CdSb2S4 (C2/m)

This crystal was modelled from HgBi2S4 (C2/m) by replacing Bi by Sb, then replacing Hg by Cd.

Our DFT code relaxed the cell in r2SCAN+D3(BJ), with our DFT code's soft PAW datasets, plane waves to 500 eV, Gaussian smearing of 0.02 eV. That geometry also served for G0W0@r2SCAN (VASP). A copy was also relaxed with rVV10 (our DFT code).

Computing times, on virtual CPUs of a shared AMD EPYC server
Method | k-points | One run
r2SCAN+D3(BJ) (our DFT code) | 7×7×7 | 1.9 min on 2 CPUs
rVV10 (our DFT code) | 7×7×7 | 1.7 min on 2 CPUs
r2SCAN+rVV10 (our DFT code) | 7×7×7 | 72 s on 4 CPUs
DD-PBE0 (our DFT code) | 4×4×4 | 66 s on 4 CPUs
HSE06+D3(BJ) (our DFT code) | 4×4×4 | 70 s on 4 CPUs
G0W0@r2SCAN (VASP) | 3×3×3 | not given
One run is the wall time to compute the 14-atom cell from scratch, at fixed geometry with those k-points, plus any analysis of its bands, orbitals and charges, which differs between methods. One run of DD-PBE0 (our DFT code) leaves out the run for its permittivity. Semilocal runs correct the energies, forces and stresses of HSE06+D3(BJ) (our DFT code) for a coarse k-mesh, and a single run's time leaves them out.

The G0W0@r2SCAN k-mesh misses a band edge, which was reached by a step of 0.16 eV along the r2SCAN+D3(BJ) bands. Spin-orbit coupling is left out of the properties listed below, though the crystal holds Sb. The formation energy's elemental references include the S8 molecule.

data_CdSb2S4
_symmetry_space_group_name_H-M 'C2/m'
_symmetry_Int_Tables_number 12
_cell_length_a 13.048
_cell_length_b 3.867
_cell_length_c 14.959
_cell_angle_alpha 90
_cell_angle_beta 114.72
_cell_angle_gamma 90
loop_
_atom_site_label
_atom_site_fract_x
_atom_site_fract_y
_atom_site_fract_z
S1 0.0021 0 0.8275
S2 0.1735 0 0.6784
S3 0.6635 0 0.0395
S4 0.3821 0 0.5426
Cd1 0 0 0
Cd2 0 0 0.5
Sb1 0.2289 0 0.3724
Sb2 0.3511 0 0.1312

At 0 K, r2SCAN+D3(BJ) finds no imaginary vibration at the zone centre.

Band gap (eV): r2SCAN+D3(BJ) gives 1.47, G0W0@r2SCAN gives 1.90, rVV10 gives 1.07
Formation energy (eV/atom): r2SCAN+D3(BJ) gives −0.508, rVV10 gives −0.480
Volume per atom (Å³): r2SCAN+D3(BJ) gives 24.49, rVV10 gives 25.15
Bulk modulus (GPa): rVV10 gives 32
Harmonic-mean electron mass (m_e): r2SCAN+D3(BJ) gives 0.338, rVV10 gives 0.292

In r2SCAN+D3(BJ) the gap is indirect; the valence edge is mainly S p.